Relaxed structures: MgInAlO4

In MgInAlO4, one Mg atom in 4 was replaced by Sc, Fe or Zn. All runs used one cell of 28 atoms, in which the atoms and the lattice relaxed.

Sc substituting for Mg in MgInAlO4 (R3m), 1 in 4, relaxed in PBE (VASP):
{"group": "R3m", "cell": {"a": 6.697, "c": 25.652}, "sites": [["Al", "3a", 0, 0, 0.2116], ["Al", "9b", 0.0036, 0.5018, 0.2138], ["In", "3a", 0, 0, 0.9985], ["In", "9b", 0.0038, 0.5019, 0.996], ["Mg", "9b", 0.002, 0.501, 0.7848], ["O", "3a", 0, 0, 0.1384], ["O", "3a", 0, 0, 0.2837], ["O", "3a", 0, 0, 0.7064], ["O", "3a", 0, 0, 0.8748], ["O", "9b", 0.0011, 0.5006, 0.1383], ["O", "9b", 0.1669, 0.3338, 0.6188], ["O", "9b", 0.1677, 0.3353, 0.0402], ["O", "9b", 0.1682, 0.3364, 0.2086], ["Sc", "3a", 0, 0, 0.7849]]}

Fe substituting for Mg in MgInAlO4 (R3m), 1 in 4, spin-polarized, relaxed in PBE (VASP):
{"group": "R3m", "cell": {"a": 6.634, "c": 25.531}, "sites": [["Al", "3a", 0, 0, 0.2119], ["Al", "9b", 0.0001, 0.5001, 0.2124], ["Fe", "3a", 0, 0, 0.7841], ["In", "3a", 0, 0, 0.9967], ["In", "9b", 0.0011, 0.5005, 0.9962], ["Mg", "9b", 0.0017, 0.5009, 0.7846], ["O", "3a", 0, 0, 0.1382], ["O", "3a", 0, 0, 0.2852], ["O", "3a", 0, 0, 0.7056], ["O", "3a", 0, 0, 0.8775], ["O", "9b", 0.0022, 0.5011, 0.1385], ["O", "9b", 0.1667, 0.3334, 0.6189], ["O", "9b", 0.1668, 0.3335, 0.2102], ["O", "9b", 0.1669, 0.3338, 0.0394]]}

Zn substituting for Mg in MgInAlO4 (R3m), 1 in 4, relaxed in PBE (VASP):
{"group": "R3m", "cell": {"a": 6.62, "c": 25.555}, "sites": [["Al", "3a", 0, 0, 0.7882], ["Al", "9b", 0.0014, 0.5007, 0.7877], ["In", "3a", 0, 0, 0.0038], ["In", "9b", 0.1672, 0.3345, 0.3372], ["Mg", "9b", 0.1673, 0.3346, 0.5486], ["O", "3a", 0, 0, 0.1207], ["O", "3a", 0, 0, 0.2955], ["O", "3a", 0, 0, 0.7147], ["O", "3a", 0, 0, 0.8617], ["O", "9b", 0.0001, 0.5, 0.1228], ["O", "9b", 0.0003, 0.5001, 0.294], ["O", "9b", 0.1669, 0.3339, 0.1947], ["O", "9b", 0.1671, 0.3343, 0.0476], ["Zn", "3a", 0, 0, 0.2177]]}
